Relaxed structures: ZnIn2S4

Sheets with different numbers of (0001) layers were taken from layered ZnIn2S4, stacked as in the bulk. Each sheet stands free in vacuum, and its atoms and in-plane lattice relaxed.

ZnIn2S4 (P63mc), relaxed in r2SCAN+D3(BJ) (VASP):
{"group": "P6_3mc", "cell": {"a": 3.873, "c": 24.438}, "sites": [["In", "2b", "1/3", "2/3", 0.0943], ["In", "2b", "1/3", "2/3", 0.7568], ["S", "2a", 0, 0, 0.0512], ["S", "2a", 0, 0, 0.3077], ["S", "2b", "1/3", "2/3", 0.1939], ["S", "2b", "1/3", "2/3", 0.9338], ["Zn", "2a", 0, 0, 0.4129]]}

ZnIn2S4 (P63mc), relaxed in LDA (GPAW):
{"group": "P6_3mc", "cell": {"a": 3.824, "c": 23.936}, "sites": [["In", "2b", "1/3", "2/3", 0.0931], ["In", "2b", "1/3", "2/3", 0.757], ["S", "2a", 0, 0, 0.0485], ["S", "2a", 0, 0, 0.3095], ["S", "2b", "1/3", "2/3", 0.1945], ["S", "2b", "1/3", "2/3", 0.9353], ["Zn", "2a", 0, 0, 0.4126]]}

A sheet of ZnIn2S4 (P63mc), 1 layer, relaxed in r2SCAN+D3(BJ) (VASP):
7
Lattice="3.8677 0 0 -1.9338 3.3495 0 0 0 22.4727" pbc="T T F"
S 0 0 6.43
In 1.934 1.117 7.569
S 1.934 1.117 9.959
In 0 2.233 11.579
S 0 0 12.778
Zn 0 0 15.713
S 0 2.233 15.938

A sheet of ZnIn2S4 (P63mc), 1 layer, relaxed in LDA (GPAW):
7
Lattice="3.8165 0 0 -1.9082 3.3051 0 0 0 22.4727" pbc="T T F"
S 0 0 6.527
In 1.908 1.102 7.664
S 1.908 1.102 10.047
In 0 2.203 11.611
S 0 0 12.83
Zn 0 0 15.468
S 0 2.203 15.819
